Relaxed structures: Cd2SSe

In Cd2SSe, every Cd atom was replaced by Zn, Hg or Pb. Each began in the structure of Cd2SSe, and the atoms and the lattice relaxed within its symmetry.

Cd2SSe (P-4m2), relaxed in LDA (VASP):
{"group": "P-4m2", "cell": {"a": 4.177, "c": 11.776}, "sites": [["Cd", "1a", 0, 0, 0], ["Cd", "1d", 0, 0, 0.5], ["Cd", "2f", 0.5, 0.5, 0.2372], ["S", "2g", 0, 0.5, 0.8815], ["Se", "2g", 0, 0.5, 0.3686]]}

Cd2SSe (P-4m2), relaxed in WC (GPAW):
{"group": "P-4m2", "cell": {"a": 4.209, "c": 11.869}, "sites": [["Cd", "1a", 0, 0, 0], ["Cd", "1d", 0, 0, 0.5], ["Cd", "2f", 0.5, 0.5, 0.2371], ["S", "2g", 0, 0.5, 0.8815], ["Se", "2g", 0, 0.5, 0.3686]]}

Cd2SSe (P-4m2), relaxed in rSCAN (VASP):
{"group": "P-4m2", "cell": {"a": 4.253, "c": 11.99}, "sites": [["Cd", "1a", 0, 0, 0], ["Cd", "1d", 0, 0, 0.5], ["Cd", "2f", 0.5, 0.5, 0.2373], ["S", "2g", 0, 0.5, 0.8815], ["Se", "2g", 0, 0.5, 0.3686]]}

Cd2SSe (P-4m2), relaxed in r2SCAN-L (VASP):
{"group": "P-4m2", "cell": {"a": 4.267, "c": 12.033}, "sites": [["Cd", "1a", 0, 0, 0], ["Cd", "1d", 0, 0, 0.5], ["Cd", "2f", 0.5, 0.5, 0.237], ["S", "2g", 0, 0.5, 0.8817], ["Se", "2g", 0, 0.5, 0.3684]]}

Cd2SSe (P-4m2), relaxed in HSE12 (our DFT code):
{"group": "P-4m2", "cell": {"a": 4.247, "c": 11.995}, "sites": [["Cd", "1a", 0, 0, 0], ["Cd", "1d", 0, 0, 0.5], ["Cd", "2f", 0.5, 0.5, 0.2376], ["S", "2g", 0, 0.5, 0.8814], ["Se", "2g", 0, 0.5, 0.3687]]}

Zn2SSe (P-4m2), relaxed in WC (GPAW):
{"group": "P-4m2", "cell": {"a": 3.887, "c": 10.975}, "sites": [["S", "2g", 0, 0.5, 0.8818], ["Se", "2g", 0, 0.5, 0.3683], ["Zn", "1a", 0, 0, 0], ["Zn", "1d", 0, 0, 0.5], ["Zn", "2f", 0.5, 0.5, 0.2363]]}

Zn2SSe (P-4m2), relaxed in rSCAN (VASP):
{"group": "P-4m2", "cell": {"a": 3.907, "c": 11.039}, "sites": [["S", "2g", 0, 0.5, 0.8819], ["Se", "2g", 0, 0.5, 0.3682], ["Zn", "1a", 0, 0, 0], ["Zn", "1d", 0, 0, 0.5], ["Zn", "2f", 0.5, 0.5, 0.2362]]}

Zn2SSe (P-4m2), relaxed in r2SCAN-L (VASP):
{"group": "P-4m2", "cell": {"a": 3.921, "c": 11.077}, "sites": [["S", "2g", 0, 0.5, 0.8821], ["Se", "2g", 0, 0.5, 0.368], ["Zn", "1a", 0, 0, 0], ["Zn", "1d", 0, 0, 0.5], ["Zn", "2f", 0.5, 0.5, 0.2358]]}

Zn2SSe (P-4m2), relaxed in HSE12 (our DFT code):
{"group": "P-4m2", "cell": {"a": 3.929, "c": 11.1}, "sites": [["S", "2g", 0, 0.5, 0.8816], ["Se", "2g", 0, 0.5, 0.3685], ["Zn", "1a", 0, 0, 0], ["Zn", "1d", 0, 0, 0.5], ["Zn", "2f", 0.5, 0.5, 0.237]]}

Zn2SSe (P-4m2), relaxed in LDA (CP2K):
{"group": "P-4m2", "cell": {"a": 3.854, "c": 10.885}, "sites": [["S", "2g", 0, 0.5, 0.8819], ["Se", "2g", 0, 0.5, 0.3682], ["Zn", "1a", 0, 0, 0], ["Zn", "1d", 0, 0, 0.5], ["Zn", "2f", 0.5, 0.5, 0.2361]]}

Hg2SSe (P-4m2), relaxed in r2SCAN (our DFT code):
{"group": "P-4m2", "cell": {"a": 4.284, "c": 12.101}, "sites": [["Hg", "1a", 0, 0, 0], ["Hg", "1d", 0, 0, 0.5], ["Hg", "2f", 0.5, 0.5, 0.2371], ["S", "2g", 0, 0.5, 0.8815], ["Se", "2g", 0, 0.5, 0.3686]]}

Hg2SSe (P-4m2), relaxed in PBEsol (our DFT code):
{"group": "P-4m2", "cell": {"a": 4.247, "c": 11.999}, "sites": [["Hg", "1a", 0, 0, 0], ["Hg", "1d", 0, 0, 0.5], ["Hg", "2f", 0.5, 0.5, 0.2369], ["S", "2g", 0, 0.5, 0.8815], ["Se", "2g", 0, 0.5, 0.3686]]}

Hg2SSe (P-4m2), relaxed in WC (GPAW):
{"group": "P-4m2", "cell": {"a": 4.264, "c": 12.045}, "sites": [["Hg", "1a", 0, 0, 0], ["Hg", "1d", 0, 0, 0.5], ["Hg", "2f", 0.5, 0.5, 0.2371], ["S", "2g", 0, 0.5, 0.8814], ["Se", "2g", 0, 0.5, 0.3687]]}

Hg2SSe (P-4m2), relaxed in rSCAN (VASP):
{"group": "P-4m2", "cell": {"a": 4.291, "c": 12.12}, "sites": [["Hg", "1a", 0, 0, 0], ["Hg", "1d", 0, 0, 0.5], ["Hg", "2f", 0.5, 0.5, 0.2371], ["S", "2g", 0, 0.5, 0.8815], ["Se", "2g", 0, 0.5, 0.3686]]}

Hg2SSe (P-4m2), relaxed in r2SCAN-L (VASP):
{"group": "P-4m2", "cell": {"a": 4.325, "c": 12.218}, "sites": [["Hg", "1a", 0, 0, 0], ["Hg", "1d", 0, 0, 0.5], ["Hg", "2f", 0.5, 0.5, 0.2366], ["S", "2g", 0, 0.5, 0.8818], ["Se", "2g", 0, 0.5, 0.3683]]}

Hg2SSe (P-4m2), relaxed in HSE12 (our DFT code):
{"group": "P-4m2", "cell": {"a": 4.271, "c": 12.05}, "sites": [["Hg", "1a", 0, 0, 0], ["Hg", "1d", 0, 0, 0.5], ["Hg", "2f", 0.5, 0.5, 0.2378], ["S", "2g", 0, 0.5, 0.8813], ["Se", "2g", 0, 0.5, 0.3688]]}

Hg2SSe (P-4m2), relaxed in HSE06 (our DFT code):
{"group": "P-4m2", "cell": {"a": 4.28, "c": 12.086}, "sites": [["Hg", "1a", 0, 0, 0], ["Hg", "1d", 0, 0, 0.5], ["Hg", "2f", 0.5, 0.5, 0.2377], ["S", "2g", 0, 0.5, 0.8813], ["Se", "2g", 0, 0.5, 0.3688]]}

Hg2SSe (P-4m2), relaxed in LDA (CP2K):
{"group": "P-4m2", "cell": {"a": 4.214, "c": 11.903}, "sites": [["Hg", "1a", 0, 0, 0], ["Hg", "1d", 0, 0, 0.5], ["Hg", "2f", 0.5, 0.5, 0.2371], ["S", "2g", 0, 0.5, 0.8814], ["Se", "2g", 0, 0.5, 0.3686]]}

Pb2SSe (P-4m2), unstable to distortion according to a learned potential, relaxed in r2SCAN (our DFT code):
{"group": "P-4m2", "cell": {"a": 4.783, "c": 13.269}, "sites": [["Pb", "1a", 0, 0, 0], ["Pb", "1d", 0, 0, 0.5], ["Pb", "2f", 0.5, 0.5, 0.2363], ["S", "2g", 0, 0.5, 0.8818], ["Se", "2g", 0, 0.5, 0.3683]]}

Pb2SSe (P-4m2), unstable to distortion according to a learned potential, relaxed in PBEsol (our DFT code):
{"group": "P-4m2", "cell": {"a": 4.724, "c": 13.241}, "sites": [["Pb", "1a", 0, 0, 0], ["Pb", "1d", 0, 0, 0.5], ["Pb", "2f", 0.5, 0.5, 0.2364], ["S", "2g", 0, 0.5, 0.8815], ["Se", "2g", 0, 0.5, 0.3685]]}

Pb2SSe (P-4m2), unstable to distortion according to a learned potential, relaxed in WC (GPAW):
{"group": "P-4m2", "cell": {"a": 4.727, "c": 13.184}, "sites": [["Pb", "1a", 0, 0, 0], ["Pb", "1d", 0, 0, 0.5], ["Pb", "2f", 0.5, 0.5, 0.2362], ["S", "2g", 0, 0.5, 0.8816], ["Se", "2g", 0, 0.5, 0.3684]]}

Pb2SSe (P-4m2), unstable to distortion according to a learned potential, relaxed in rSCAN (VASP):
{"group": "P-4m2", "cell": {"a": 4.777, "c": 13.243}, "sites": [["Pb", "1a", 0, 0, 0], ["Pb", "1d", 0, 0, 0.5], ["Pb", "2f", 0.5, 0.5, 0.236], ["S", "2g", 0, 0.5, 0.8819], ["Se", "2g", 0, 0.5, 0.3682]]}

Pb2SSe (P-4m2), unstable to distortion according to a learned potential, relaxed in HSE12 (our DFT code):
{"group": "P-4m2", "cell": {"a": 4.766, "c": 13.374}, "sites": [["Pb", "1a", 0, 0, 0], ["Pb", "1d", 0, 0, 0.5], ["Pb", "2f", 0.5, 0.5, 0.2367], ["S", "2g", 0, 0.5, 0.8815], ["Se", "2g", 0, 0.5, 0.3685]]}

Pb2SSe (P-4m2), unstable to distortion according to a learned potential, relaxed in HSE06 (our DFT code):
{"group": "P-4m2", "cell": {"a": 4.777, "c": 13.359}, "sites": [["Pb", "1a", 0, 0, 0], ["Pb", "1d", 0, 0, 0.5], ["Pb", "2f", 0.5, 0.5, 0.2365], ["S", "2g", 0, 0.5, 0.8816], ["Se", "2g", 0, 0.5, 0.3684]]}

Hg2SSe (P-4m2), held on the lattice of Cd2SSe, relaxed in r2SCAN (our DFT code):
{"group": "P-4m2", "cell": {"a": 4.251, "c": 11.983}, "sites": [["Hg", "1a", 0, 0, 0], ["Hg", "1d", 0, 0, 0.5], ["Hg", "2f", 0.5, 0.5, 0.237], ["S", "2g", 0, 0.5, 0.8815], ["Se", "2g", 0, 0.5, 0.3686]]}

Hg2SSe (P-4m2), held on the lattice of Cd2SSe, relaxed in PBEsol (our DFT code):
{"group": "P-4m2", "cell": {"a": 4.213, "c": 11.882}, "sites": [["Hg", "1a", 0, 0, 0], ["Hg", "1d", 0, 0, 0.5], ["Hg", "2f", 0.5, 0.5, 0.2367], ["S", "2g", 0, 0.5, 0.8816], ["Se", "2g", 0, 0.5, 0.3685]]}

Hg2SSe (P-4m2), held on the lattice of Cd2SSe, relaxed in WC (GPAW):
{"group": "P-4m2", "cell": {"a": 4.209, "c": 11.87}, "sites": [["Hg", "1a", 0, 0, 0], ["Hg", "1d", 0, 0, 0.5], ["Hg", "2f", 0.5, 0.5, 0.2368], ["S", "2g", 0, 0.5, 0.8815], ["Se", "2g", 0, 0.5, 0.3686]]}

Hg2SSe (P-4m2), held on the lattice of Cd2SSe, relaxed in rSCAN (VASP):
{"group": "P-4m2", "cell": {"a": 4.253, "c": 11.991}, "sites": [["Hg", "1a", 0, 0, 0], ["Hg", "1d", 0, 0, 0.5], ["Hg", "2f", 0.5, 0.5, 0.2369], ["S", "2g", 0, 0.5, 0.8816], ["Se", "2g", 0, 0.5, 0.3685]]}

Hg2SSe (P-4m2), held on the lattice of Cd2SSe, relaxed in r2SCAN-L (VASP):
{"group": "P-4m2", "cell": {"a": 4.267, "c": 12.032}, "sites": [["Hg", "1a", 0, 0, 0], ["Hg", "1d", 0, 0, 0.5], ["Hg", "2f", 0.5, 0.5, 0.2365], ["S", "2g", 0, 0.5, 0.8818], ["Se", "2g", 0, 0.5, 0.3683]]}

Hg2SSe (P-4m2), held on the lattice of Cd2SSe, relaxed in HSE12 (our DFT code):
{"group": "P-4m2", "cell": {"a": 4.247, "c": 11.995}, "sites": [["Hg", "1a", 0, 0, 0], ["Hg", "1d", 0, 0, 0.5], ["Hg", "2f", 0.5, 0.5, 0.2377], ["S", "2g", 0, 0.5, 0.8813], ["Se", "2g", 0, 0.5, 0.3688]]}

Hg2SSe (P-4m2), held on the lattice of Cd2SSe, relaxed in HSE06 (our DFT code):
{"group": "P-4m2", "cell": {"a": 4.254, "c": 12.017}, "sites": [["Hg", "1a", 0, 0, 0], ["Hg", "1d", 0, 0, 0.5], ["Hg", "2f", 0.5, 0.5, 0.2377], ["S", "2g", 0, 0.5, 0.8813], ["Se", "2g", 0, 0.5, 0.3688]]}

Hg2SSe (P-4m2), held on the lattice of Cd2SSe, relaxed in LDA (CP2K):
{"group": "P-4m2", "cell": {"a": 4.19, "c": 11.815}, "sites": [["Hg", "1a", 0, 0, 0], ["Hg", "1d", 0, 0, 0.5], ["Hg", "2f", 0.5, 0.5, 0.2369], ["S", "2g", 0, 0.5, 0.8815], ["Se", "2g", 0, 0.5, 0.3686]]}
